Monoclinic Bi2Sb4SeTe8 from first principles

The starting structure is that of Sb2Te3 (R-3m), with 1/3 of the Sb replaced by Bi and 1/9 of the Te replaced by Se in one ordered arrangement.

r2SCAN+D3(BJ): meta-GGA DFT (our DFT code), gave the structure
HSE06+D3(BJ): hybrid DFT (our DFT code), at the r2SCAN+D3(BJ) geometry
rVV10: plane-wave DFT (our DFT code), relaxed for itself

Computing times, on virtual CPUs of a shared AMD EPYC server
Method | k-points | One run
r2SCAN+D3(BJ) (our DFT code) | 6×6×6 | 2 min on 4 CPUs
r2SCAN+D3(BJ) (VASP) | 6×6×6 | not given
rVV10 (our DFT code) | 6×6×6 | 2.6 min on 2 CPUs
r2SCAN+D4 (VASP) | 6×6×6 | not given
HSE06+D3(BJ) (our DFT code) | 4×4×4 | 74 s on 8 CPUs
HSEsol (our DFT code) | 4×4×4 | 1.8 min on 8 CPUs
One run is the wall time to compute the 15-atom cell from scratch, at fixed geometry with those k-points, plus any analysis of its bands, orbitals and charges, which differs between methods. Semilocal runs correct the energies, forces and stresses of HSE06+D3(BJ) (our DFT code) and HSEsol (our DFT code) for a coarse k-mesh, and a single run's time leaves them out.

Spin-orbit coupling is left out of the properties listed below, though the crystal holds Bi, Sb and Te. The HSE06+D3(BJ) k-mesh is coarse, which can put its gap about 0.05 eV off.

The crystal is monoclinic (C2/m). Its primitive cell in POSCAR format:
Bi2Sb4SeTe8
1.0
0 -4.2837 0
-10.4126 2.1418 -0.0364
-1.309 2.1418 -11.0669
Se Sb Te Bi
1 4 8 2
Direct
0.5 0 0
0.3632 0.19 0.5363
0.6368 0.81 0.4637
0.3039 0.8084 0.7994
0.6961 0.1916 0.2006
0.1228 0.6486 0.597
0.8772 0.3514 0.403
0.1678 0.0014 0.3343
0.7825 0.6421 0.9229
0.5446 0.3511 0.7381
0.8322 0.9986 0.6657
0.4554 0.6489 0.2619
0.2175 0.3579 0.0771
0.0275 0.181 0.8739
0.9725 0.819 0.1261

Bi has 2 Se at 3.08 and 4 Te at 3.06 to 3.17 Å.

Property | r2SCAN+D3(BJ) | HSE06+D3(BJ) | rVV10
Band gap (eV) | 0.33 | 0.46 | 0.00
Formation energy (eV/atom) | −0.198 | n/a | −0.174
Volume per atom (Å³) | 32.90 | n/a | 34.16
Harmonic-mean electron mass (m_e) | 0.115 | 0.112 | n/a
Harmonic-mean hole mass (m_e) | 0.12 | 0.13 | n/a

In r2SCAN+D3(BJ) the gap is direct; the valence edge is mainly Te p.

At 0 K, the machine-learned potential SevenNet-0+D3(BJ) finds no imaginary vibration in a supercell of 60 atoms.